Relaxed structures: GaBP2

Biaxial strain was applied to GaBP2 in the (0001) plane. Positive strain is tensile. The atoms and the rest of the lattice relaxed, so that the only stress is the imposed one.

GaBP2 (P3m1), relaxed in LDA (GPAW):
{"group": "P3m1", "cell": {"a": 3.479, "c": 5.909}, "sites": [["B", "1a", 0, 0, 0.0038], ["Ga", "1b", "1/3", "2/3", 0.5076], ["P", "1a", 0, 0, 0.3356], ["P", "1b", "1/3", "2/3", 0.903]]}

GaBP2 (P3m1), relaxed in SCAN (GPAW):
{"group": "P3m1", "cell": {"a": 3.515, "c": 5.948}, "sites": [["B", "1a", 0, 0, 0.0053], ["Ga", "1b", "1/3", "2/3", 0.5059], ["P", "1a", 0, 0, 0.3374], ["P", "1b", "1/3", "2/3", 0.9015]]}

GaBP2 (P3m1), +1.2% biaxial strain in the (0001) plane, relaxed in PBEsol (VASP):
{"group": "P3m1", "cell": {"a": 3.53, "c": 5.889}, "sites": [["B", "1a", 0, 0, 0.0041], ["Ga", "1b", "1/3", "2/3", 0.5048], ["P", "1a", 0, 0, 0.3397], ["P", "1b", "1/3", "2/3", 0.9014]]}

GaBP2 (P3m1), +1.2% biaxial strain in the (0001) plane, relaxed in LDA (GPAW):
{"group": "P3m1", "cell": {"a": 3.521, "c": 5.889}, "sites": [["B", "1a", 0, 0, 0.0041], ["Ga", "1b", "1/3", "2/3", 0.5057], ["P", "1a", 0, 0, 0.3373], ["P", "1b", "1/3", "2/3", 0.9029]]}

GaBP2 (P3m1), +1.2% biaxial strain in the (0001) plane, relaxed in SCAN (GPAW):
{"group": "P3m1", "cell": {"a": 3.557, "c": 5.929}, "sites": [["B", "1a", 0, 0, 0.0056], ["Ga", "1b", "1/3", "2/3", 0.504], ["P", "1a", 0, 0, 0.339], ["P", "1b", "1/3", "2/3", 0.9014]]}

GaBP2 (P3m1), +2.4% biaxial strain in the (0001) plane, relaxed in PBEsol (VASP):
{"group": "P3m1", "cell": {"a": 3.572, "c": 5.872}, "sites": [["B", "1a", 0, 0, 0.0044], ["Ga", "1b", "1/3", "2/3", 0.503], ["P", "1a", 0, 0, 0.3412], ["P", "1b", "1/3", "2/3", 0.9014]]}

GaBP2 (P3m1), +2.4% biaxial strain in the (0001) plane, relaxed in LDA (GPAW):
{"group": "P3m1", "cell": {"a": 3.562, "c": 5.869}, "sites": [["B", "1a", 0, 0, 0.0044], ["Ga", "1b", "1/3", "2/3", 0.5039], ["P", "1a", 0, 0, 0.3389], ["P", "1b", "1/3", "2/3", 0.9028]]}

GaBP2 (P3m1), +2.4% biaxial strain in the (0001) plane, relaxed in SCAN (GPAW):
{"group": "P3m1", "cell": {"a": 3.599, "c": 5.911}, "sites": [["B", "1a", 0, 0, 0.006], ["Ga", "1b", "1/3", "2/3", 0.5023], ["P", "1a", 0, 0, 0.3405], ["P", "1b", "1/3", "2/3", 0.9013]]}

GaBP2 (P3m1), +3.6% biaxial strain in the (0001) plane, relaxed in PBEsol (VASP):
{"group": "P3m1", "cell": {"a": 3.614, "c": 5.855}, "sites": [["B", "1a", 0, 0, 0.0047], ["Ga", "1b", "1/3", "2/3", 0.5013], ["P", "1a", 0, 0, 0.3427], ["P", "1b", "1/3", "2/3", 0.9013]]}

GaBP2 (P3m1), +3.6% biaxial strain in the (0001) plane, relaxed in LDA (GPAW):
{"group": "P3m1", "cell": {"a": 3.604, "c": 5.85}, "sites": [["B", "1a", 0, 0, 0.0047], ["Ga", "1b", "1/3", "2/3", 0.5021], ["P", "1a", 0, 0, 0.3405], ["P", "1b", "1/3", "2/3", 0.9027]]}

GaBP2 (P3m1), +3.6% biaxial strain in the (0001) plane, relaxed in SCAN (GPAW):
{"group": "P3m1", "cell": {"a": 3.642, "c": 5.894}, "sites": [["B", "1a", 0, 0, 0.0064], ["Ga", "1b", "1/3", "2/3", 0.5006], ["P", "1a", 0, 0, 0.342], ["P", "1b", "1/3", "2/3", 0.9011]]}

GaBP2 (P3m1), +3.6% biaxial strain in the (0001) plane, other dimensions held, relaxed in PBEsol (VASP):
{"group": "P3m1", "cell": {"a": 3.614, "c": 5.907}, "sites": [["B", "1a", 0, 0, 0.0053], ["Ga", "1b", "1/3", "2/3", 0.5015], ["P", "1a", 0, 0, 0.342], ["P", "1b", "1/3", "2/3", 0.9011]]}

GaBP2 (P3m1), +3.6% biaxial strain in the (0001) plane, other dimensions held, relaxed in LDA (GPAW):
{"group": "P3m1", "cell": {"a": 3.604, "c": 5.909}, "sites": [["B", "1a", 0, 0, 0.0055], ["Ga", "1b", "1/3", "2/3", 0.5023], ["P", "1a", 0, 0, 0.3398], ["P", "1b", "1/3", "2/3", 0.9024]]}

GaBP2 (P3m1), +3.6% biaxial strain in the (0001) plane, other dimensions held, relaxed in SCAN (GPAW):
{"group": "P3m1", "cell": {"a": 3.642, "c": 5.949}, "sites": [["B", "1a", 0, 0, 0.007], ["Ga", "1b", "1/3", "2/3", 0.5008], ["P", "1a", 0, 0, 0.3413], ["P", "1b", "1/3", "2/3", 0.9009]]}
